Relaxed structures: Cu3VS4

In Cu3VS4, a fraction x of the Cu atoms was replaced by Li. Every composition used one cell of 8 atoms with 3 of these sites, and the atoms and the lattice relaxed.

Cu3VS4 (P-43m), relaxed in PBEsol (GPAW):
{"group": "P-43m", "cell": {"a": 5.335}, "sites": [["Cu", "3d", 0, 0, 0.5], ["S", "4e", 0.239, 0.239, 0.239], ["V", "1a", 0, 0, 0]]}

Cu3VS4 (P-43m), relaxed in BLYP (VASP):
{"group": "P-43m", "cell": {"a": 5.581}, "sites": [["Cu", "3d", 0, 0, 0.5], ["S", "4e", 0.2312, 0.2312, 0.2312], ["V", "1a", 0, 0, 0]]}

Cu3VS4 (P-43m), relaxed in LAK (VASP):
{"group": "P-43m", "cell": {"a": 5.485}, "sites": [["Cu", "3d", 0, 0, 0.5], ["S", "4e", 0.2334, 0.2334, 0.2334], ["V", "1a", 0, 0, 0]]}

LiCu2VS4 (P-42m), relaxed in BLYP (VASP):
{"group": "P-42m", "cell": {"a": 5.551, "c": 6.119}, "sites": [["Cu", "2e", 0, 0.5, 0], ["Li", "1c", 0, 0, 0.5], ["S", "4n", 0.2287, 0.2287, 0.2124], ["V", "1a", 0, 0, 0]]}

LiCu2VS4 (P-42m), relaxed in LAK (VASP):
{"group": "P-42m", "cell": {"a": 5.445, "c": 5.932}, "sites": [["Cu", "2e", 0, 0.5, 0], ["Li", "1c", 0, 0, 0.5], ["S", "4n", 0.2318, 0.2318, 0.217], ["V", "1a", 0, 0, 0]]}

Li2CuVS4 (P-42m), relaxed in BLYP (VASP):
{"group": "P-42m", "cell": {"a": 6.099, "c": 5.514}, "sites": [["Cu", "1c", 0, 0, 0.5], ["Li", "2e", 0, 0.5, 0], ["S", "4n", 0.2099, 0.2099, 0.7742], ["V", "1a", 0, 0, 0]]}

Li2CuVS4 (P-42m), relaxed in LAK (VASP):
{"group": "P-42m", "cell": {"a": 5.924, "c": 5.41}, "sites": [["Cu", "1c", 0, 0, 0.5], ["Li", "2e", 0, 0.5, 0], ["S", "4n", 0.2143, 0.2143, 0.771], ["V", "1a", 0, 0, 0]]}

Li3VS4 (P-43m), relaxed in PBEsol (GPAW):
{"group": "P-43m", "cell": {"a": 5.925}, "sites": [["Li", "3d", 0, 0, 0.5], ["S", "4e", 0.2092, 0.2092, 0.2092], ["V", "1a", 0, 0, 0]]}

Li3VS4 (P-43m), relaxed in BLYP (VASP):
{"group": "P-43m", "cell": {"a": 6.07}, "sites": [["Li", "3d", 0, 0, 0.5], ["S", "4e", 0.207, 0.207, 0.207], ["V", "1a", 0, 0, 0]]}

Li3VS4 (P-43m), relaxed in LAK (VASP):
{"group": "P-43m", "cell": {"a": 5.913}, "sites": [["Li", "3d", 0, 0, 0.5], ["S", "4e", 0.2109, 0.2109, 0.2109], ["V", "1a", 0, 0, 0]]}
